Relaxed structures: Cu8Al

The outermost plane of Cu on both faces of a (100) film of Cu8Al was replaced by Co, Ni or Ag. The film has 18 atoms in its cell. They relaxed, at the in-plane lattice that an earlier step gave it.

A (100) film of Cu8Al, about 8 Å thick ({110} on the underlying cubic axes), relaxed in PBEsol:
18
Lattice="3.6166 0 0 0 7.6014 0 0 0 19.3535" pbc="T T F"
Cu 0 0 6.632
Cu 0 2.503 6.602
Cu 0 5.099 6.602
Cu 1.808 1.253 7.733
Al 1.808 3.801 7.695
Cu 1.808 6.348 7.733
Cu 0 0 9.084
Cu 0 2.524 9.088
Cu 0 5.077 9.088
Cu 1.808 1.277 10.265
Cu 1.808 3.801 10.27
Cu 1.808 6.325 10.265
Cu 0 2.548 11.62
Cu 0 5.054 11.62
Al 0 0 11.659
Cu 1.808 3.801 12.722
Cu 1.808 1.298 12.752
Cu 1.808 6.303 12.752

A (100) film of Cu8Al, about 8 Å thick ({110} on the underlying cubic axes), relaxed in r2SCAN:
18
Lattice="3.6166 0 0 0 7.6014 0 0 0 19.3535" pbc="T T F"
Cu 0 0 6.615
Cu 0 2.505 6.586
Cu 0 5.096 6.586
Cu 1.808 1.254 7.722
Al 1.808 3.801 7.69
Cu 1.808 6.347 7.722
Cu 0 0 9.078
Cu 0 2.525 9.084
Cu 0 5.077 9.084
Cu 1.808 1.276 10.27
Cu 1.808 3.801 10.275
Cu 1.808 6.325 10.27
Cu 0 2.547 11.632
Cu 0 5.055 11.632
Al 0 0 11.663
Cu 1.808 3.801 12.739
Cu 1.808 1.296 12.768
Cu 1.808 6.306 12.768

A (100) film of Cu8Al, about 8 Å thick ({110} on the underlying cubic axes), with Co for the outermost Cu, spin-polarized, relaxed in PBEsol:
18
Lattice="3.6166 0 0 0 7.6014 0 0 0 19.1499" pbc="T T F"
Co 0 0 6.568
Co 0 2.504 6.554
Co 0 5.097 6.554
Cu 1.808 1.245 7.628
Al 1.808 3.801 7.572
Cu 1.808 6.356 7.628
Cu 0 0 8.965
Cu 0 2.532 8.978
Cu 0 5.069 8.978
Cu 1.808 1.268 10.172
Cu 1.808 3.801 10.185
Cu 1.808 6.333 10.172
Cu 0 2.556 11.522
Cu 0 5.046 11.522
Al 0 0 11.578
Co 1.808 1.297 12.596
Co 1.808 3.801 12.581
Co 1.808 6.305 12.596

A (100) film of Cu8Al, about 8 Å thick ({110} on the underlying cubic axes), with Co for the outermost Cu, spin-polarized, relaxed in r2SCAN (doubtful):
18
Lattice="3.6166 0 0 0 7.6014 0 0 0 19.1499" pbc="T T F"
Co 0 2.491 6.439
Co 0 5.11 6.439
Co 0 0 6.498
Cu 1.808 1.258 7.604
Al 1.808 3.801 7.597
Cu 1.808 6.344 7.604
Cu 0 0 8.957
Cu 0 2.533 8.985
Cu 0 5.068 8.985
Cu 1.808 1.268 10.165
Cu 1.808 3.801 10.192
Cu 1.808 6.334 10.165
Cu 0 2.543 11.546
Cu 0 5.059 11.546
Al 0 0 11.553
Co 1.808 1.31 12.711
Co 1.808 3.801 12.652
Co 1.808 6.292 12.711

A (100) film of Cu8Al, about 8 Å thick ({110} on the underlying cubic axes), with Ni for the outermost Cu, relaxed in PBEsol:
18
Lattice="3.6166 0 0 0 7.6014 0 0 0 19.1499" pbc="T T F"
Ni 0 0 6.628
Ni 0 2.516 6.577
Ni 0 5.085 6.577
Al 1.808 3.801 7.502
Cu 1.808 1.245 7.658
Cu 1.808 6.356 7.658
Cu 0 0 8.99
Cu 0 2.526 8.96
Cu 0 5.075 8.96
Cu 1.808 1.274 10.19
Cu 1.808 3.801 10.159
Cu 1.808 6.327 10.19
Cu 0 2.555 11.492
Cu 0 5.046 11.492
Al 0 0 11.648
Ni 1.808 3.801 12.522
Ni 1.808 1.285 12.573
Ni 1.808 6.317 12.573

A (100) film of Cu8Al, about 8 Å thick ({110} on the underlying cubic axes), with Ni for the outermost Cu, relaxed in r2SCAN:
18
Lattice="3.6166 0 0 0 7.6014 0 0 0 19.1499" pbc="T T F"
Ni 0 0 6.619
Ni 0 2.518 6.562
Ni 0 5.083 6.562
Al 1.808 3.801 7.491
Cu 1.808 1.246 7.652
Cu 1.808 6.355 7.652
Cu 0 0 8.988
Cu 0 2.527 8.951
Cu 0 5.074 8.951
Cu 1.808 1.273 10.199
Cu 1.808 3.801 10.162
Cu 1.808 6.328 10.199
Cu 0 2.555 11.498
Cu 0 5.047 11.498
Al 0 0 11.659
Ni 1.808 3.801 12.531
Ni 1.808 1.282 12.588
Ni 1.808 6.319 12.588

A (100) film of Cu8Al, about 8 Å thick ({110} on the underlying cubic axes), with Ag for the outermost Cu, relaxed in PBEsol:
18
Lattice="3.6166 0 0 0 7.6014 0 0 0 19.1499" pbc="T T F"
Ag 0 2.524 6.166
Ag 0 5.077 6.166
Ag 0 0 6.258
Al 1.808 3.801 7.64
Cu 1.808 1.263 7.685
Cu 1.808 6.338 7.685
Cu 0 0 8.974
Cu 0 2.524 8.965
Cu 0 5.077 8.965
Cu 1.808 1.276 10.185
Cu 1.808 3.801 10.176
Cu 1.808 6.325 10.185
Al 0 0 11.51
Cu 0 2.538 11.465
Cu 0 5.064 11.465
Ag 1.808 3.801 12.892
Ag 1.808 1.276 12.984
Ag 1.808 6.325 12.984

A (100) film of Cu8Al, about 8 Å thick ({110} on the underlying cubic axes), with Ag for the outermost Cu, relaxed in r2SCAN:
18
Lattice="3.6166 0 0 0 7.6014 0 0 0 19.1499" pbc="T T F"
Ag 0 2.525 6.108
Ag 0 5.076 6.108
Ag 0 0 6.221
Al 1.808 3.801 7.636
Cu 1.808 1.268 7.676
Cu 1.808 6.334 7.676
Cu 0 0 8.967
Cu 0 2.526 8.959
Cu 0 5.075 8.959
Cu 1.808 1.274 10.191
Cu 1.808 3.801 10.183
Cu 1.808 6.327 10.191
Al 0 0 11.514
Cu 0 2.533 11.474
Cu 0 5.068 11.474
Ag 1.808 3.801 12.929
Ag 1.808 1.276 13.042
Ag 1.808 6.326 13.042
